Crystal record: Rb2CaSe2O8 (R-3m)

This crystal was modelled from Rb2PbSe2O8 (R-3m) by replacing Pb by Ca.

HSE06: hybrid DFT (VASP), gave the structure
G0W0@HSE06: many-body GW (VASP), at the HSE06 geometry
r2SCAN: meta-GGA DFT (VASP), relaxed for itself
SevenNet-l3i5: machine-learned potential, relaxed for itself

Computing times, on virtual CPUs of a shared Intel Xeon server
Method | k-points | One run
HSE06 (VASP) | 2×2×2 | 5.7 min on 2 CPUs
r2SCAN (VASP) | 5×5×5 | 6.3 min on 1 CPU
OFR2 (VASP) | 5×5×5 | 4.9 min on 1 CPU
revTPSS (VASP) | 5×5×5 | 5.4 min on 2 CPUs
DSH (VASP) | 3×3×3 | 4.7 min on 16 CPUs
G0W0@HSE06 (VASP) | 3×3×3 | 47 min on 16 CPUs
evGW0@r2SCAN (VASP) | 2×2×2 | 7.4 min on 16 CPUs
SevenNet-l3i5 | n/a | under 1 s on 1 CPU
One run is the wall time to compute the 13-atom cell from scratch, at fixed geometry with those k-points, plus any analysis of its bands, orbitals and charges, which differs between methods. One run of DSH (VASP) leaves out the run for its permittivity. Semilocal runs correct the energies, forces and stresses of HSE06 (VASP) for a coarse k-mesh, and a single run's time leaves them out.

A machine-learned potential finds that this structure, once disturbed, distorts and gains at least 7 meV per atom. The G0W0@HSE06 gap is rough, as its basis and k-mesh aren't fully converged. The HSE06 k-mesh is coarse, which can put its gap about 0.1 eV off.

Band gap (eV): HSE06 gives 6.01, G0W0@HSE06 gives 7.71, r2SCAN gives 4.57
Formation energy (eV/atom): HSE06 gives −1.568, r2SCAN gives −1.685, SevenNet-l3i5 gives −1.499
Volume per atom (Å³): HSE06 gives 15.97, r2SCAN gives 15.64, SevenNet-l3i5 gives 16.50
Bulk modulus (GPa): HSE06 gives 39, r2SCAN gives 46, SevenNet-l3i5 gives 36
Harmonic-mean electron mass (m_e): r2SCAN gives 0.519
Shear modulus (GPa): HSE06 gives 19, r2SCAN gives 22, SevenNet-l3i5 gives 17

In HSE06 the gap is direct; the valence edge is mainly O p; the conduction edge is mainly O p, O s and Se s. The self-consistent evGW0@r2SCAN in the program VASP gives a band gap of 7.75 eV.

At 0 K, PBEsol in the program VASP finds it unstable, with imaginary vibration at the zone centre (down to 61i cm⁻¹).

Trigonal, R-3m (No. 166, hexagonal axes), with a = 5.736 Å, c = 21.861 Å
O 6c (0, 0, 0.3179), 18h (0.1763, 0.3526, 0.0835)
Se 6c (0, 0, 0.3921)
Rb 6c (0, 0, 0.1967)
Ca 3a (0, 0, 0)

Ca has 6 O at 2.53 Å; Se has 4 O at 1.62 to 1.65 Å.